Relaxed structures: MoO3

In MoO3, one Mo atom in 8 was replaced by Nb, Ta or W. All runs used one cell of 32 atoms, in which the atoms and the lattice relaxed.

Nb substituting for Mo in MoO3 (P21/m), 1 in 8, spin-polarized, relaxed in rev-vdW-DF2 (VASP):
32
Lattice="0 -7.4381 0 2.2354 -3.7191 7.0475 -7.8271 3.7191 0.0187" pbc="T T T"
O -6.902 -0.93 0.326
O -2.94 -4.649 0.39
O -2.882 -0.93 0.38
O -6.831 2.789 0.441
Mo -6.997 -4.649 2.117
Mo -3.076 -4.649 2.076
Nb -6.932 -0.93 2.126
Mo -3.035 -0.93 2.054
O -0.964 -4.649 2.186
O -4.814 -0.93 2.227
O -4.821 -4.649 2.321
O -0.934 -0.93 2.316
O -2.819 -6.52 2.607
O -2.819 -2.778 2.607
O -6.705 -2.836 2.68
O -6.705 0.977 2.68
O -2.779 -4.649 4.421
O 1.116 -4.649 4.447
O 1.113 -8.368 4.516
O -2.8 -0.93 4.475
O -4.671 -6.506 4.782
O -0.766 -6.505 4.762
O -4.671 -2.791 4.782
O -0.766 -2.793 4.762
Mo -2.514 -6.507 4.98
Mo 1.408 -6.511 4.986
Mo -2.514 -2.79 4.98
Mo 1.408 -2.787 4.986
O 1.239 -10.253 6.664
O -2.666 -6.473 6.659
O 1.239 -6.483 6.664
O -2.666 -2.824 6.659

Ta substituting for Mo in MoO3 (P21/m), 1 in 8, spin-polarized, relaxed in rev-vdW-DF2 (VASP):
32
Lattice="0 -7.4441 0 2.2303 -3.722 7.0525 -7.8091 3.722 0.0175" pbc="T T T"
O -6.893 -0.931 0.323
O -2.95 -4.653 0.38
O -2.879 -0.931 0.378
O -6.803 2.792 0.438
Mo -6.971 -4.653 2.113
Mo -3.056 -4.653 2.064
Mo -3.023 -0.931 2.053
O -0.963 -4.653 2.191
Ta -6.903 -0.931 2.162
O -4.811 -0.931 2.222
O -4.804 -4.653 2.33
O -0.926 -0.931 2.312
O -2.813 -6.53 2.602
O -2.813 -2.775 2.602
O -6.688 -2.841 2.684
O -6.688 0.98 2.684
O -2.774 -4.653 4.425
O 1.113 -4.653 4.431
O 1.107 -8.375 4.535
O -2.791 -0.931 4.478
O -4.665 -6.516 4.781
O -0.763 -6.51 4.762
O -4.665 -2.789 4.781
O -0.763 -2.795 4.762
Mo -2.513 -6.511 4.98
Mo 1.398 -6.52 4.998
Mo -2.513 -2.795 4.98
Mo 1.398 -2.785 4.998
O 1.238 -10.276 6.675
O -2.663 -6.469 6.659
O 1.238 -6.473 6.675
O -2.663 -2.836 6.659

W substituting for Mo in MoO3 (P21/m), 1 in 8, relaxed in rev-vdW-DF2 (VASP):
32
Lattice="0 -7.4228 0 2.219 -3.7114 7.0648 -7.7716 3.7114 0.0183" pbc="T T T"
O -2.896 -4.639 0.401
O -6.8 -0.928 0.389
O -2.918 -0.928 0.412
O -6.785 2.784 0.407
Mo -6.925 -4.639 2.083
Mo -3.025 -4.639 2.079
W -6.914 -0.928 2.102
Mo -3.048 -0.928 2.09
O -4.783 -4.639 2.318
O -0.926 -4.639 2.324
O -4.812 -0.928 2.323
O -0.906 -0.928 2.299
O -2.782 -6.503 2.614
O -6.657 -2.789 2.617
O -2.782 -2.775 2.614
O -6.657 0.934 2.617
O 1.106 -4.639 4.436
O 1.107 -8.351 4.474
O -2.785 -4.639 4.483
O -2.779 -0.928 4.47
O -4.645 -6.5 4.78
O -0.756 -6.494 4.757
O -4.645 -2.779 4.78
O -0.756 -2.785 4.757
Mo -2.507 -6.495 5.003
Mo 1.376 -6.496 4.996
Mo -2.507 -2.784 5.003
Mo 1.376 -2.782 4.996
O 1.23 -10.231 6.672
O -2.635 -6.505 6.681
O 1.23 -6.47 6.672
O -2.635 -2.773 6.681
